Relaxed structures: HfPtS4

A uniaxial stress strained HfPtS4 along [001]. Positive strain is tensile. Indices refer to the conventional cell of the ordered crystal (P2/m). On the hexagonal axes of the simpler crystal in which Hf and Pt aren't told apart, [001] is of the type <10-10>. The atoms and the rest of the lattice relaxed, so that the only stress is the imposed one.

HfPtS4 (P2/m), -1.6% uniaxial strain along [001], relaxed in PBE+D3(BJ) (GPAW):
{"group": "P2/m", "cell": {"a": 5.651, "b": 3.605, "c": 5.789, "beta": 92.76}, "sites": [["Hf", "1f", 0, 0.5, 0.5], ["Pt", "1a", 0, 0, 0], ["S", "2m", 0.2662, 0, 0.6804], ["S", "2n", 0.2487, 0.5, 0.1495]]}

HfPtS4 (P2/m), -0.8% uniaxial strain along [001], relaxed in PBE+D3(BJ) (GPAW):
{"group": "P2/m", "cell": {"a": 5.637, "b": 3.6, "c": 5.836, "beta": 92.48}, "sites": [["Hf", "1f", 0, 0.5, 0.5], ["Pt", "1a", 0, 0, 0], ["S", "2m", 0.2656, 0, 0.6805], ["S", "2n", 0.2482, 0.5, 0.1495]]}

HfPtS4 (P2/m), +0.8% uniaxial strain along [001], relaxed in PBE+D3(BJ) (GPAW):
{"group": "P2/m", "cell": {"a": 5.606, "b": 3.592, "c": 5.93, "beta": 91.97}, "sites": [["Hf", "1f", 0, 0.5, 0.5], ["Pt", "1a", 0, 0, 0], ["S", "2m", 0.2645, 0, 0.6808], ["S", "2n", 0.2471, 0.5, 0.1496]]}

HfPtS4 (P2/m), +1.6% uniaxial strain along [001], relaxed in PBE+D3(BJ) (GPAW):
{"group": "P2/m", "cell": {"a": 5.589, "b": 3.588, "c": 5.977, "beta": 91.73}, "sites": [["Hf", "1f", 0, 0.5, 0.5], ["Pt", "1a", 0, 0, 0], ["S", "2m", 0.2639, 0, 0.681], ["S", "2n", 0.2467, 0.5, 0.1497]]}

HfPtS4 (P2/m), +1.6% uniaxial strain along [001], other dimensions held, relaxed in PBE+D3(BJ) (GPAW):
{"group": "P2/m", "cell": {"a": 5.622, "b": 3.596, "c": 5.977, "beta": 92.26}, "sites": [["Hf", "1f", 0, 0.5, 0.5], ["Pt", "1a", 0, 0, 0], ["S", "2m", 0.2622, 0, 0.6831], ["S", "2n", 0.2453, 0.5, 0.1513]]}
